Relaxed structures: W2MoGe2Si4

One point defect at a time was put into W2MoGe2Si4: Si vacancy (next to 5 Ge and 5 W); W vacancy (next to 5 Ge and 5 Si); N interstitial. The perfect cell has 27 atoms. Its lattice was held, and the atoms relaxed.

W2MoGe2Si4 (Cm), relaxed in PBE (VASP):
{"group": "Cm", "cell": {"a": 8.646, "b": 3.266, "c": 9.801, "beta": 112.22}, "sites": [["Ge", "2a", 0.1651, 0.5, 0.5536], ["Ge", "2a", "1/6", 0.5, 0.8903], ["Mo", "2a", 0.4968, 0.5, 0.3297], ["Si", "2a", 0.1635, 0.5, 0.2207], ["Si", "2a", 0.3353, 0, 0.4406], ["Si", "2a", 0.3369, 0, 0.117], ["Si", "2a", 0.339, 0, 0.7794], ["W", "2a", 0.0001, 0, 0.0037], ["W", "2a", 0.4967, 0.5, 0.6649]]}

A neutral Si vacancy (next to 5 Ge and 5 W) in W2MoGe2Si4 (Cm), 27-atom cell, relaxed in PBE (VASP):
26
Lattice="4.323 -4.8994 0.014 -4.323 -4.8994 -0.014 3.735 0 -9.0613" pbc="T T T"
Ge 6.13 -6.447 -7.999
Ge 2.054 -4.899 -7.993
Ge 6.13 -3.352 -7.999
Si 4.316 -8.121 -7.086
Si 4.316 -1.677 -7.086
W 2.468 -6.575 -5.991
W -1.744 -4.899 -6.007
W 2.468 -3.224 -5.991
Ge 4.945 -6.462 -5.1
Ge 4.945 -3.337 -5.1
Ge 0.628 -4.899 -5.024
Si 3.069 -8.149 -3.967
Si 3.079 -4.899 -4.03
Si 3.069 -1.65 -3.967
Mo 1.253 -6.535 -2.992
Mo -3.073 -4.899 -2.994
Mo 1.253 -3.264 -2.992
Si -0.595 -8.176 -2.012
Si -0.589 -4.899 -2.01
Si -0.595 -1.623 -2.012
Si -2.443 -6.526 -1.046
Si 1.825 -4.899 -1.021
Si -2.443 -3.273 -1.046
W -0.003 -6.593 -0.093
W -0.003 -3.206 -0.093
W -4.265 -4.899 -0.042

A neutral W vacancy (next to 5 Ge and 5 Si) in W2MoGe2Si4 (Cm), 27-atom cell, relaxed in PBE (VASP):
26
Lattice="4.323 -4.8994 0.014 -4.323 -4.8994 -0.014 3.735 0 -9.0613" pbc="T T T"
Ge 1.877 -4.899 -8.088
Ge 6.217 -6.48 -7.98
Ge 6.217 -3.319 -7.98
Si 4.271 -8.171 -7.059
Si 4.288 -4.899 -7.097
Si 4.271 -1.628 -7.059
W 2.513 -6.505 -6.024
W 2.513 -3.294 -6.024
Ge 0.729 -8.25 -5.062
Ge 0.729 -1.549 -5.062
Ge 0.542 -4.899 -5.048
Si 3.084 -8.126 -3.989
Si 3.041 -4.899 -3.98
Si 3.084 -1.672 -3.989
Mo 1.241 -6.525 -3.002
Mo -3.062 -4.899 -2.97
Mo 1.241 -3.274 -3.002
Si -0.591 -8.15 -2.015
Si -0.596 -4.899 -2.01
Si -0.591 -1.649 -2.015
Si 1.835 -4.899 -1.068
Si 1.855 -8.124 -1.035
Si 1.855 -1.675 -1.035
W 0.027 -6.528 -0.026
W 4.335 -4.899 -0.036
W 0.027 -3.271 -0.026

A neutral N interstitial in W2MoGe2Si4 (Cm), 27-atom cell, relaxed in PBE (VASP):
28
Lattice="4.323 -4.8994 0.014 -4.323 -4.8994 -0.014 3.735 0 -9.0613" pbc="T T T"
N 4.59 -8.166 -8.753
Ge 1.905 -8.166 -8.075
Ge 6.25 -6.44 -7.98
Ge 1.926 -4.992 -7.994
Si 4.342 -4.889 -7.029
Si 0.095 -3.266 -6.968
Si 4.342 -1.643 -7.029
W 2.578 -6.557 -5.994
W -1.745 -4.875 -6.008
W 2.52 -3.266 -6.012
Ge 0.671 -8.166 -5.001
Ge 0.686 -4.928 -4.984
Ge 0.686 -1.605 -4.984
Si -1.225 -6.533 -3.981
Si 3.099 -4.899 -3.967
Si -1.207 -3.266 -3.985
Mo 1.293 -6.558 -2.973
Mo -3.03 -4.874 -2.987
Mo 1.275 -3.266 -2.991
Si -0.604 -8.166 -2.002
Si -0.563 -4.892 -2.031
Si -0.563 -1.641 -2.031
Si -2.43 -6.53 -1.081
Si 1.893 -4.902 -1.067
Si -2.326 -3.266 -1.096
W -0.035 -6.369 -0.068
W -0.035 -0.164 -0.068
W 0.043 -3.266 -0.016
